Relaxed structures: In4Sb3P

In In4Sb3P, every In atom was replaced by B, Al or Ga. Each began in the structure of In4Sb3P, and the atoms and the lattice relaxed within its symmetry.

Al4Sb3P (P-43m), relaxed in PBE (VASP):
{"group": "P-43m", "cell": {"a": 6.045}, "sites": [["Al", "4e", 0.2351, 0.2351, 0.7649], ["P", "1a", 0, 0, 0], ["Sb", "3c", 0, 0.5, 0.5]]}

Ga4Sb3P (P-43m), held on the lattice of In4Sb3P, relaxed in PBE (VASP):
{"group": "P-43m", "cell": {"a": 6.465}, "sites": [["Ga", "4e", 0.2373, 0.2373, 0.7627], ["P", "1a", 0, 0, 0], ["Sb", "3c", 0, 0.5, 0.5]]}
